Relaxed structures: WMo3Te8

Biaxial strain was applied to WMo3Te8 in the (010) plane. Positive strain is tensile. Indices refer to the conventional cell of the ordered crystal (Pmm2). On the hexagonal axes of the simpler crystal in which Mo and W aren't told apart, (010) is of the type {0001}. The atoms and the rest of the lattice relaxed, so that the only stress is the imposed one.

WMo3Te8 (Pmm2), -2% biaxial strain in the (010) plane, relaxed in rVV10:
{"group": "Pmm2", "cell": {"a": 3.526, "b": 14.395, "c": 6.109}, "sites": [["Mo", "1a", 0, 0, 0.8324], ["Mo", "1b", 0, 0.5, 0.1667], ["Mo", "1d", 0.5, 0.5, 0.6666], ["Te", "2g", 0, 0.1287, 0.166], ["Te", "2g", 0, 0.3714, 0.8334], ["Te", "2h", 0.5, 0.129, 0.6672], ["Te", "2h", 0.5, 0.3714, 0.3334], ["W", "1c", 0.5, 0, 0.3344]]}

WMo3Te8 (Pmm2), -1% biaxial strain in the (010) plane, relaxed in rVV10:
{"group": "Pmm2", "cell": {"a": 3.562, "b": 14.311, "c": 6.172}, "sites": [["Mo", "1a", 0, 0, 0.8324], ["Mo", "1b", 0, 0.5, 0.1666], ["Mo", "1d", 0.5, 0.5, 0.6666], ["Te", "2g", 0, 0.1285, 0.1662], ["Te", "2g", 0, 0.3716, 0.8333], ["Te", "2h", 0.5, 0.1288, 0.6671], ["Te", "2h", 0.5, 0.3716, 0.3333], ["W", "1c", 0.5, 0, 0.3344]]}

WMo3Te8 (Pmm2), +1% biaxial strain in the (010) plane, relaxed in rVV10:
{"group": "Pmm2", "cell": {"a": 3.634, "b": 14.148, "c": 6.296}, "sites": [["Mo", "1a", 0, 0, 0.8323], ["Mo", "1b", 0, 0.5, 0.1667], ["Mo", "1d", 0.5, 0.5, 0.6667], ["Te", "2g", 0, 0.128, 0.1663], ["Te", "2g", 0, 0.372, 0.8334], ["Te", "2h", 0.5, 0.1283, 0.6668], ["Te", "2h", 0.5, 0.3719, 0.3334], ["W", "1c", 0.5, 0, 0.3344]]}

WMo3Te8 (Pmm2), +2% biaxial strain in the (010) plane, relaxed in rVV10:
{"group": "Pmm2", "cell": {"a": 3.67, "b": 14.071, "c": 6.359}, "sites": [["Mo", "1a", 0, 0, 0.8323], ["Mo", "1b", 0, 0.5, 0.1667], ["Mo", "1d", 0.5, 0.5, 0.6667], ["Te", "2g", 0, 0.1278, 0.1665], ["Te", "2g", 0, 0.3722, 0.8333], ["Te", "2h", 0.5, 0.1281, 0.6667], ["Te", "2h", 0.5, 0.3721, 0.3334], ["W", "1c", 0.5, 0, 0.3344]]}

WMo3Te8 (Pmm2), +2% biaxial strain in the (010) plane, other dimensions held, relaxed in rVV10:
{"group": "Pmm2", "cell": {"a": 3.67, "b": 14.23, "c": 6.359}, "sites": [["Mo", "1a", 0, 0, 0.8321], ["Mo", "1b", 0, 0.5, 0.1669], ["Mo", "1d", 0.5, 0.5, 0.6669], ["Te", "2g", 0, 0.1265, 0.1663], ["Te", "2g", 0, 0.3734, 0.8336], ["Te", "2h", 0.5, 0.1269, 0.6665], ["Te", "2h", 0.5, 0.3734, 0.3336], ["W", "1c", 0.5, 0, 0.3341]]}
